Relaxed structures: LiC

Biaxial strain was applied to LiC in the (010) plane. Positive strain is tensile. The atoms and the rest of the lattice relaxed, so that the only stress is the imposed one.

LiC (Immm), relaxed in PBEsol (VASP):
{"group": "Immm", "cell": {"a": 3.573, "b": 4.808, "c": 5.307}, "sites": [["C", "4g", 0, 0.1309, 0], ["Li", "4j", 0, 0.5, 0.2387]]}

LiC (Immm), relaxed in PBE (GPAW):
{"group": "Immm", "cell": {"a": 3.643, "b": 4.852, "c": 5.399}, "sites": [["C", "4g", 0, 0.1297, 0], ["Li", "4j", 0, 0.5, 0.2383]]}

LiC (Immm), relaxed in PBEsol+D3(BJ) (SIESTA):
{"group": "Immm", "cell": {"a": 3.478, "b": 4.791, "c": 5.236}, "sites": [["C", "4g", 0, 0.1342, 0], ["Li", "4j", 0, 0.5, 0.2391]]}

LiC (Immm), +1% biaxial strain in the (010) plane, relaxed in PBEsol (VASP):
{"group": "Immm", "cell": {"a": 3.609, "b": 4.801, "c": 5.359}, "sites": [["C", "4g", 0, 0.1311, 0], ["Li", "4j", 0, 0.5, 0.2388]]}

LiC (Immm), +1% biaxial strain in the (010) plane, relaxed in PBE (GPAW):
{"group": "Immm", "cell": {"a": 3.679, "b": 4.845, "c": 5.454}, "sites": [["C", "4g", 0, 0.1299, 0], ["Li", "4j", 0, 0.5, 0.2384]]}

LiC (Immm), +1% biaxial strain in the (010) plane, relaxed in PBEsol+D3(BJ) (SIESTA):
{"group": "Immm", "cell": {"a": 3.513, "b": 4.785, "c": 5.289}, "sites": [["C", "4g", 0, 0.1344, 0], ["Li", "4j", 0, 0.5, 0.2395]]}

LiC (Immm), +2% biaxial strain in the (010) plane, relaxed in PBEsol (VASP):
{"group": "Immm", "cell": {"a": 3.644, "b": 4.795, "c": 5.412}, "sites": [["C", "4g", 0, 0.1313, 0], ["Li", "4j", 0, 0.5, 0.2389]]}

LiC (Immm), +2% biaxial strain in the (010) plane, relaxed in PBE (GPAW):
{"group": "Immm", "cell": {"a": 3.715, "b": 4.838, "c": 5.508}, "sites": [["C", "4g", 0, 0.1302, 0], ["Li", "4j", 0, 0.5, 0.2383]]}

LiC (Immm), +2% biaxial strain in the (010) plane, relaxed in PBEsol+D3(BJ) (SIESTA):
{"group": "Immm", "cell": {"a": 3.548, "b": 4.779, "c": 5.341}, "sites": [["C", "4g", 0, 0.1346, 0], ["Li", "4j", 0, 0.5, 0.2398]]}

LiC (Immm), +3% biaxial strain in the (010) plane, relaxed in PBEsol (VASP):
{"group": "Immm", "cell": {"a": 3.68, "b": 4.788, "c": 5.466}, "sites": [["C", "4g", 0, 0.1315, 0], ["Li", "4j", 0, 0.5, 0.2389]]}

LiC (Immm), +3% biaxial strain in the (010) plane, relaxed in PBE (GPAW):
{"group": "Immm", "cell": {"a": 3.751, "b": 4.831, "c": 5.562}, "sites": [["C", "4g", 0, 0.1304, 0], ["Li", "4j", 0, 0.5, 0.2381]]}

LiC (Immm), +3% biaxial strain in the (010) plane, relaxed in PBEsol+D3(BJ) (SIESTA):
{"group": "Immm", "cell": {"a": 3.583, "b": 4.774, "c": 5.393}, "sites": [["C", "4g", 0, 0.1348, 0], ["Li", "4j", 0, 0.5, 0.2399]]}

LiC (Immm), +3% biaxial strain in the (010) plane, other dimensions held, relaxed in PBEsol (VASP):
{"group": "Immm", "cell": {"a": 3.68, "b": 4.808, "c": 5.466}, "sites": [["C", "4g", 0, 0.131, 0], ["Li", "4j", 0, 0.5, 0.2386]]}

LiC (Immm), +3% biaxial strain in the (010) plane, other dimensions held, relaxed in PBE (GPAW):
{"group": "Immm", "cell": {"a": 3.751, "b": 4.852, "c": 5.562}, "sites": [["C", "4g", 0, 0.1298, 0], ["Li", "4j", 0, 0.5, 0.2379]]}

LiC (Immm), +3% biaxial strain in the (010) plane, other dimensions held, relaxed in PBEsol+D3(BJ) (SIESTA):
{"group": "Immm", "cell": {"a": 3.583, "b": 4.791, "c": 5.393}, "sites": [["C", "4g", 0, 0.1344, 0], ["Li", "4j", 0, 0.5, 0.2396]]}
